Relaxed structures: CrN

In CrN, every Cr atom was replaced by Zr, Nb or Hf. Each began in the structure of CrN, and the atoms and the lattice relaxed within its symmetry.

HfN (started in Fm-3m), relaxed in optB86b-vdW (VASP):
{"group": "I4/mmm", "cell": {"a": 3.191, "c": 4.522}, "sites": [["Hf", "2a", 0, 0, 0], ["N", "2b", 0, 0, 0.5]]}
